Computed properties of CrFeSiGe (P4/nmm)

CrFeSiGe was derived from MnFeSi2 (Fm-3m) by replacing Mn by Cr, then making a 1 + 1 superlattice of Si and Ge (001) planes.

How was it computed?
PBEsol: plane-wave DFT (VASP), gave the structure
MACE-MPA-0: machine-learned potential, relaxed for itself

Computing times, on virtual CPUs of a shared Intel Xeon server
Method | k-points | One run
PBEsol (VASP) | 10×10×7 | not given
MS-PBEl (VASP) | 10×10×7 | not given
rSCAN (GPAW) | 10×10×7 | 9.1 min on 8 CPUs
MACE-MPA-0 | n/a | under 1 s on 1 CPU
PBEsol+DMFT (w2dynamics) | 8×8×6 | not given
One run is the wall time to compute the 8-atom cell from scratch, at fixed geometry with those k-points, plus any analysis of its bands, orbitals and charges, which differs between methods. DMFT's k-points and times are for primitive cells, which can have fewer atoms, and one run covers its bands and all the iterations of its loop.

A machine-learned potential finds that this structure, once disturbed, distorts and gains at least 8 meV per atom. The anisotropy is the energy with the spins across an axis, as a mean over such directions, less that with them along it. Here that axis is the crystal's main axis of symmetry. It is the spin-orbit part alone, with no dipolar or shape energy, for a perfectly ordered crystal at 0 K, from the magnetic force theorem on a finer k-mesh than the one listed (in the first method, 16×16×11). In tests on 17 metals, PBEsol gave the measured sign for 16, but came within a factor of two for only 10. The spins were started parallel, and another order may lie lower.

What does the calculation predict?
Property | Method and value
Formation energy (eV/atom) | PBEsol gives −0.125, MACE-MPA-0 gives −0.015
Spin moment per atom (μB) | PBEsol gives 0.37
Volume per atom (Å³) | PBEsol gives 11.64, MACE-MPA-0 gives 11.94
Magnetocrystalline anisotropy (positive for an easy axis), in meV/atom | PBEsol gives 0.005

It has no band gap in PBEsol, and the states at the Fermi level are mainly Cr d and Fe d. Dynamical mean-field theory (PBEsol+DMFT in w2dynamics; U = 4.5 eV and J = 0.7 eV on Cr d; U = 6.6 eV and J = 0.82 eV on Fe d) describes the paramagnet at 600 K. Such results depend on U and J. The paramagnet is a metal whose quasiparticles are damped, so its mass enhancement is rough. It has a mass enhancement of 1.7 and unscreened d moments of up to 1.0 μB.

What is known of its stability?
At 0 K, MACE-MPA-0 finds no imaginary vibration in a supercell of 64 atoms.

Where are the atoms?
The crystal is tetragonal (P4/nmm). Its primitive cell in POSCAR format:
CrFeSiGe
1.0
4.0285 0 0
0 4.0285 0
0 0 5.7357
Ge Si Cr Fe
2 2 2 2
Direct
0.5 0 0.25
0 0.5 0.25
0 0.5 0.75
0.5 0 0.75
0 0 0.9976
0.5 0.5 0.5024
0.5 0.5 0.9795
0 0 0.5205